HgFe2O4 (I41/amd)

The starting structure is Materials Project mp-754491.

VASP relaxed the atoms and the lattice in PBE+U, with PBE PAW potentials (O, Fe_pv, Hg), a 520 eV cutoff, Gaussian smearing of 0.05 eV, U = 5.3 eV on Fe d and 5×5×5 k-points along the computed cell's own vectors. r2SCAN was run once at that geometry, with no U, from the same starting spins. The spins are collinear and spin–orbit coupling is left out, so no moment has an orbital part. An atom's moment is the part within a sphere round it, so the atoms' moments needn't add up to the cell's. In a test, such moments on V to Ni lay typically 0.2 to 0.4 μB from measured ordered moments. In a test, a search of spin orders like the one below ended with antiparallel spins for three in four known antiferromagnets, and with parallel ones for seven in eight ferromagnets.

Computing times, on virtual CPUs of a shared Intel Xeon server
Method | k-points | Work | Runs | Total CPU time
PBE+U (VASP) | 5×5×5 | 1 cell of 14 atoms, relaxed | 8 | 1.9 h
r2SCAN (VASP) | 5×5×5 | 1 cell of 14 atoms, fixed geometry | 1 | 25 min
A total includes any relaxation, mostly from another method's geometry, and further runs for band edges, spin states, other properties or references, whose cells and meshes can differ.

The relaxed crystal lies within 0.1 Å of the higher symmetry Fd-3m. In a test of crystals so near a higher symmetry, about one in twenty had stopped over 1 meV per atom short of its minimum. The PBE+U formation energy is against the pure elements, each relaxed by the same method but with no U on Fe. It includes the fitted corrections of Wang et al. (2021) that the Materials Project uses: −0.687 eV for each O and −2.256 eV for each Fe. In a test on known compounds, such values lay typically 0.05 eV per atom from measured enthalpies, and over 0.18 in one case of ten. It doesn't show whether the crystal is stable against other compounds.

The crystal is tetragonal (I41/amd). Its 14-atom cell in extended XYZ format, in Å:
14
Lattice="-3.1391 3.1391 4.4819 3.1391 -3.1391 4.4819 3.1391 3.1391 -4.4819" pbc="T T T"
O 1.813 0 1.31
O 4.466 0 1.31
O 3.139 1.326 3.172
O 3.139 -1.326 3.172
O 0 1.326 3.551
O 3.139 1.813 -0.931
O 1.326 0 5.413
O 1.813 3.139 0.931
Fe 1.57 0 3.361
Fe 1.57 3.139 -1.12
Fe 3.139 1.57 1.12
Fe 0 1.57 5.602
Hg 0 0 0
Hg 0 3.139 2.241

Spin moments in μB, in the same order of atoms:
PBE+U: −0.08 −0.08 0.08 0.08 0.08 0.08 −0.08 −0.08 4.28 4.28 −4.28 −4.28 0.00 0.00
r2SCAN: −0.10 −0.10 0.10 0.10 0.10 0.10 −0.10 −0.10 4.10 4.10 −4.10 −4.10 0.00 0.00

Property | Method and value
Net spin moment of the 14-atom cell | PBE+U gives 0.00 μB, r2SCAN gives 0.00 μB
Formation energy | PBE+U gives −1.367 eV/atom
Volume | PBE+U gives 12.62 Å³ per atom

In PBE+U the state given has antiparallel spins that cancel, and a gap at the computed k-points. Its spins started with sizes of 5 μB on Fe. The crystal was first relaxed from a start with parallel spins, and two other patterns of signs were then tried at that geometry. The lower lay 33 meV per atom of Fe below the first state, so it was relaxed in its turn and is the one given. The first had parallel spins, with a net moment of 20.00 μB for this cell. An order that wasn't tried may lie lower. The relaxation kept the symmetry of the atoms and their starting spins. Any distortions of under 0.02 Å were then averaged out.